PtGeSi (P-62m)

This crystal was built from RuGeSi (P-62m; itself made from ZrRuSi by substitution) by replacing Ru by Pt.

How was it computed?
Our DFT code relaxed the cell in PBEsol, with our DFT code's soft PAW datasets, plane waves to 420 eV, Gaussian smearing of 0.1 eV. A copy was also relaxed with the hybrid HSE06 (our DFT code) and the machine-learned potential PET-OMat-S.

Computing times, on virtual CPUs of a shared AMD EPYC server
Method | k-points | One run
PBEsol (our DFT code) | 6×6×10 | 41 s on 1 CPU
r2SCAN (VASP) | 6×6×10 | not given
HSE06 (our DFT code) | 6×6×10 | 51 s on 8 CPUs
PET-OMat-S | n/a | under 1 s on 1 CPU
One run is the wall time to compute the 9-atom cell from scratch, at fixed geometry with those k-points, plus any analysis of its bands, orbitals and charges, which differs between methods.

The cell's proportions changed by 28% as it relaxed. A machine-learned potential finds that this structure, once disturbed, distorts and gains at least 62 meV per atom. HSE06 tends to make a metal's bands too wide and its moments too large, so a GGA is often nearer to measurement. The density of states is a broadened average over interpolated bands, and can be 20% or more from the value at the Fermi level itself. A review of the runs doubts the density of states, volume per atom and formation energy from r2SCAN (VASP) and HSE06 (our DFT code), as this method may have relaxed the cell to another structure than the given one.

What does the calculation predict?
Formation energy (eV/atom): PBEsol gives −0.191, HSE06 gives −0.143, PET-OMat-S gives −0.151
Volume per atom (Å³): PBEsol gives 16.16, HSE06 gives 16.84, PET-OMat-S gives 16.96
Bulk modulus (GPa): PBEsol gives 119
Density of states at E_F (states/eV per atom): PBEsol gives 0.34, HSE06 gives 0.38
Shear modulus (GPa): PBEsol gives 21

It has no band gap in PBEsol, and the states at the Fermi level are mainly Si p, Ge p and Pt d. It has none in HSE06 either.

What is known of its stability?
At 0 K, PBEsol finds it unstable, with imaginary vibration at the zone centre (down to 86i cm⁻¹).

Where are the atoms?
data_PtGeSi
_symmetry_space_group_name_H-M 'P-62m'
_symmetry_Int_Tables_number 189
_cell_length_a 6.391
_cell_length_b 6.391
_cell_length_c 4.112
_cell_angle_alpha 90
_cell_angle_beta 90
_cell_angle_gamma 120
loop_
_atom_site_label
_atom_site_fract_x
_atom_site_fract_y
_atom_site_fract_z
Si1 0 0 0.5
Si2 0.3333 0.6667 0
Ge1 0 0.5355 0.5
Pt1 0 0.249 0